Relaxed structures: TaNbS4

Biaxial strain was applied to TaNbS4 in the (0001) plane. Positive strain is tensile. The atoms and the rest of the lattice relaxed, so that the only stress is the imposed one.

TaNbS4 (P-3m1), relaxed in r2SCAN+D3(BJ):
{"group": "P-3m1", "cell": {"a": 3.326, "c": 24.054}, "sites": [["Nb", "2c", 0, 0, 0.1242], ["S", "2d", "1/3", "2/3", 0.0597], ["S", "2d", "1/3", "2/3", 0.1889], ["S", "2d", "1/3", "2/3", 0.5613], ["S", "2d", "1/3", "2/3", 0.6901], ["Ta", "2c", 0, 0, 0.3742]]}

TaNbS4 (P-3m1), relaxed in rVV10:
{"group": "P-3m1", "cell": {"a": 3.368, "c": 24.168}, "sites": [["Nb", "2c", 0, 0, 0.1244], ["S", "2d", "1/3", "2/3", 0.0593], ["S", "2d", "1/3", "2/3", 0.1897], ["S", "2d", "1/3", "2/3", 0.5604], ["S", "2d", "1/3", "2/3", 0.6906], ["Ta", "2c", 0, 0, 0.3745]]}

TaNbS4 (P-3m1), relaxed in HSE06+D3(BJ):
{"group": "P-3m1", "cell": {"a": 3.278, "c": 23.059}, "sites": [["Nb", "2c", 0, 0, 0.1242], ["S", "2d", "1/3", "2/3", 0.0572], ["S", "2d", "1/3", "2/3", 0.1914], ["S", "2d", "1/3", "2/3", 0.5584], ["S", "2d", "1/3", "2/3", 0.6929], ["Ta", "2c", 0, 0, 0.3743]]}

TaNbS4 (P-3m1), -2% biaxial strain in the (0001) plane, relaxed in r2SCAN+D3(BJ):
{"group": "P-3m1", "cell": {"a": 3.259, "c": 24.178}, "sites": [["Nb", "2c", 0, 0, 0.1242], ["S", "2d", "1/3", "2/3", 0.0592], ["S", "2d", "1/3", "2/3", 0.1894], ["S", "2d", "1/3", "2/3", 0.5607], ["S", "2d", "1/3", "2/3", 0.6906], ["Ta", "2c", 0, 0, 0.3743]]}

TaNbS4 (P-3m1), -2% biaxial strain in the (0001) plane, relaxed in rVV10:
{"group": "P-3m1", "cell": {"a": 3.301, "c": 24.361}, "sites": [["Nb", "2c", 0, 0, 0.1244], ["S", "2d", "1/3", "2/3", 0.0589], ["S", "2d", "1/3", "2/3", 0.1901], ["S", "2d", "1/3", "2/3", 0.56], ["S", "2d", "1/3", "2/3", 0.691], ["Ta", "2c", 0, 0, 0.3745]]}

TaNbS4 (P-3m1), -2% biaxial strain in the (0001) plane, relaxed in HSE06+D3(BJ):
{"group": "P-3m1", "cell": {"a": 3.211, "c": 23.146}, "sites": [["Nb", "2c", 0, 0, 0.1242], ["S", "2d", "1/3", "2/3", 0.0564], ["S", "2d", "1/3", "2/3", 0.1921], ["S", "2d", "1/3", "2/3", 0.5578], ["S", "2d", "1/3", "2/3", 0.6937], ["Ta", "2c", 0, 0, 0.3742]]}

TaNbS4 (P-3m1), -1% biaxial strain in the (0001) plane, relaxed in r2SCAN+D3(BJ):
{"group": "P-3m1", "cell": {"a": 3.292, "c": 24.115}, "sites": [["Nb", "2c", 0, 0, 0.1242], ["S", "2d", "1/3", "2/3", 0.0594], ["S", "2d", "1/3", "2/3", 0.1892], ["S", "2d", "1/3", "2/3", 0.5611], ["S", "2d", "1/3", "2/3", 0.6904], ["Ta", "2c", 0, 0, 0.3742]]}

TaNbS4 (P-3m1), -1% biaxial strain in the (0001) plane, relaxed in rVV10:
{"group": "P-3m1", "cell": {"a": 3.334, "c": 24.269}, "sites": [["Nb", "2c", 0, 0, 0.1244], ["S", "2d", "1/3", "2/3", 0.0591], ["S", "2d", "1/3", "2/3", 0.1899], ["S", "2d", "1/3", "2/3", 0.5602], ["S", "2d", "1/3", "2/3", 0.6908], ["Ta", "2c", 0, 0, 0.3745]]}

TaNbS4 (P-3m1), -1% biaxial strain in the (0001) plane, relaxed in HSE06+D3(BJ):
{"group": "P-3m1", "cell": {"a": 3.244, "c": 23.109}, "sites": [["Nb", "2c", 0, 0, 0.1242], ["S", "2d", "1/3", "2/3", 0.0568], ["S", "2d", "1/3", "2/3", 0.1917], ["S", "2d", "1/3", "2/3", 0.5582], ["S", "2d", "1/3", "2/3", 0.6933], ["Ta", "2c", 0, 0, 0.3742]]}

TaNbS4 (P-3m1), +1% biaxial strain in the (0001) plane, relaxed in r2SCAN+D3(BJ):
{"group": "P-3m1", "cell": {"a": 3.359, "c": 23.986}, "sites": [["Nb", "2c", 0, 0, 0.1242], ["S", "2d", "1/3", "2/3", 0.0599], ["S", "2d", "1/3", "2/3", 0.1886], ["S", "2d", "1/3", "2/3", 0.5615], ["S", "2d", "1/3", "2/3", 0.6899], ["Ta", "2c", 0, 0, 0.3742]]}

TaNbS4 (P-3m1), +1% biaxial strain in the (0001) plane, relaxed in rVV10:
{"group": "P-3m1", "cell": {"a": 3.402, "c": 24.041}, "sites": [["Nb", "2c", 0, 0, 0.1244], ["S", "2d", "1/3", "2/3", 0.0594], ["S", "2d", "1/3", "2/3", 0.1896], ["S", "2d", "1/3", "2/3", 0.5605], ["S", "2d", "1/3", "2/3", 0.6905], ["Ta", "2c", 0, 0, 0.3744]]}

TaNbS4 (P-3m1), +1% biaxial strain in the (0001) plane, relaxed in HSE06+D3(BJ):
{"group": "P-3m1", "cell": {"a": 3.31, "c": 23.009}, "sites": [["Nb", "2c", 0, 0, 0.1243], ["S", "2d", "1/3", "2/3", 0.0575], ["S", "2d", "1/3", "2/3", 0.1911], ["S", "2d", "1/3", "2/3", 0.5587], ["S", "2d", "1/3", "2/3", 0.6926], ["Ta", "2c", 0, 0, 0.3743]]}

TaNbS4 (P-3m1), +2% biaxial strain in the (0001) plane, relaxed in r2SCAN+D3(BJ):
{"group": "P-3m1", "cell": {"a": 3.392, "c": 23.907}, "sites": [["Nb", "2c", 0, 0, 0.1242], ["S", "2d", "1/3", "2/3", 0.0601], ["S", "2d", "1/3", "2/3", 0.1884], ["S", "2d", "1/3", "2/3", 0.5617], ["S", "2d", "1/3", "2/3", 0.6897], ["Ta", "2c", 0, 0, 0.3742]]}

TaNbS4 (P-3m1), +2% biaxial strain in the (0001) plane, relaxed in rVV10:
{"group": "P-3m1", "cell": {"a": 3.435, "c": 23.913}, "sites": [["Nb", "2c", 0, 0, 0.1244], ["S", "2d", "1/3", "2/3", 0.0595], ["S", "2d", "1/3", "2/3", 0.1895], ["S", "2d", "1/3", "2/3", 0.5606], ["S", "2d", "1/3", "2/3", 0.6905], ["Ta", "2c", 0, 0, 0.3744]]}

TaNbS4 (P-3m1), +2% biaxial strain in the (0001) plane, relaxed in HSE06+D3(BJ):
{"group": "P-3m1", "cell": {"a": 3.342, "c": 22.938}, "sites": [["Nb", "2c", 0, 0, 0.1243], ["S", "2d", "1/3", "2/3", 0.0578], ["S", "2d", "1/3", "2/3", 0.1909], ["S", "2d", "1/3", "2/3", 0.5589], ["S", "2d", "1/3", "2/3", 0.6923], ["Ta", "2c", 0, 0, 0.3743]]}

TaNbS4 (P-3m1), +2% biaxial strain in the (0001) plane, other dimensions held, relaxed in r2SCAN+D3(BJ):
{"group": "P-3m1", "cell": {"a": 3.392, "c": 24.049}, "sites": [["Nb", "2c", 0, 0, 0.1242], ["S", "2d", "1/3", "2/3", 0.0604], ["S", "2d", "1/3", "2/3", 0.188], ["S", "2d", "1/3", "2/3", 0.5621], ["S", "2d", "1/3", "2/3", 0.6894], ["Ta", "2c", 0, 0, 0.3742]]}

TaNbS4 (P-3m1), +2% biaxial strain in the (0001) plane, other dimensions held, relaxed in rVV10:
{"group": "P-3m1", "cell": {"a": 3.435, "c": 24.167}, "sites": [["Nb", "2c", 0, 0, 0.1244], ["S", "2d", "1/3", "2/3", 0.06], ["S", "2d", "1/3", "2/3", 0.1888], ["S", "2d", "1/3", "2/3", 0.5612], ["S", "2d", "1/3", "2/3", 0.6899], ["Ta", "2c", 0, 0, 0.3744]]}

TaNbS4 (P-3m1), +2% biaxial strain in the (0001) plane, other dimensions held, relaxed in HSE06+D3(BJ):
{"group": "P-3m1", "cell": {"a": 3.342, "c": 23.074}, "sites": [["Nb", "2c", 0, 0, 0.1243], ["S", "2d", "1/3", "2/3", 0.0582], ["S", "2d", "1/3", "2/3", 0.1906], ["S", "2d", "1/3", "2/3", 0.5592], ["S", "2d", "1/3", "2/3", 0.692], ["Ta", "2c", 0, 0, 0.3744]]}
